Computed properties of HfZnNiAl (F-43m)

This crystal was derived from HfPdNiAl (F-43m) by replacing Pd by Zn.

Structure relaxed by r2SCAN in our DFT code. Relaxed separately: PBEsol (our DFT code).

Computing times, on virtual CPUs of a shared AMD EPYC server
Method | k-points | One run
r2SCAN (our DFT code) | 11×11×11 | 29 s on 1 CPU
PBEsol (our DFT code) | 11×11×11 | 20 s on 1 CPU
MS-PBEl (VASP) | 11×11×11 | not given
TPSS (VASP) | 11×11×11 | not given
HSE06 (our DFT code) | 9×9×9 | 40 s on 4 CPUs
RPA@r2SCAN (VASP) | n/a | not given
One run is the wall time to compute the 4-atom cell from scratch, at fixed geometry with those k-points, plus any analysis of its bands, orbitals and charges, which differs between methods. The RPA's time for a cell covers about twenty starts of its program, on the primitive cell and several k-meshes, which count as one run.

The properties listed below are for a state with no moment on Ni. The plasma energy is the unscreened one, from the bands' slopes on the Fermi surface, which was sampled on a fine grid of its own, and not on the k-mesh. It is not the plasmon's energy, which is shifted by transitions between bands. Among metals that have been measured, Drude fits to optical data mostly come within 10% of such values for simple and noble metals. They are up to about 40% lower for transition metals and their compounds, and lower still for strongly correlated ones. Spin-orbit coupling can matter with Hf: in tests on metals with 5d elements, it lowered the plasma energy by 5% typically and 17% at most. The resistivity is only the part that phonons cause in a perfect, ordered crystal, by the Boltzmann equation with harmonic phonons and no thermal expansion. ABINIT's is scaled to our DFT code's PBEsol plasma energy. In tests, half of 74 compounds measured 1.1 to 2 times r2SCAN's value, or 1.2 to 2.1 times PBEsol's, in part from their defects. A quarter measured more, carbides often several times as much, and a few about a third less than was computed. Spin-orbit coupling is left out, and can matter with Hf: in tests with Ta, W, Re, Ir and Pt, leaving it out put the resistivity 4 to 36% low.

The crystal is cubic (F-43m). Its primitive cell in JSON:
{"lattice_angstrom": [[0.0, 3.0872, 3.0872], [3.0872, 0.0, 3.0872], [3.0872, 3.0872, 0.0]], "species": ["Al", "Ni", "Zn", "Hf"], "fractional": [[0.5, 0.5, 0.5], [0.75, 0.75, 0.75], [0.25, 0.25, 0.25], [0.0, 0.0, 0.0]]}

Formation energy (eV/atom): r2SCAN gives −0.435, PBEsol gives −0.430
Volume per atom (Å³): r2SCAN gives 14.71, PBEsol gives 14.56
Resistivity from phonons at 300 K (mean over directions), in μΩ cm: r2SCAN gives 26.9, PBEsol gives 26.1
Drude plasma energy (mean over directions), in eV: r2SCAN gives 5.29, PBEsol gives 5.17

It has no band gap in r2SCAN, and the states at the Fermi level are mainly Hf d and Ni d. It has none in HSE06 either. In ABINIT, PBEsol gives a resistivity from phonons at 300 K (mean over directions) of 30.1 μΩ cm (while in our DFT code it gives 26.1 μΩ cm).

At 0 K, r2SCAN finds no imaginary vibration in a supercell of 256 atoms, though the machine-learned potential SevenNet-l3i5 finds it unstable, with imaginary vibration in a supercell of 32 atoms (down to 43i cm⁻¹). The RPA's numerical error is about 5 meV per atom in a crystal with a clear gap and 15 in one without, or at times three times that, so it doesn't resolve smaller differences. Its formation energies count from magnetic elements whose own energies can be 0.1 to 0.2 eV per atom off. In RPA@r2SCAN (VASP), at the r2SCAN geometry, this crystal's formation energy from the elements is −0.366 eV/atom.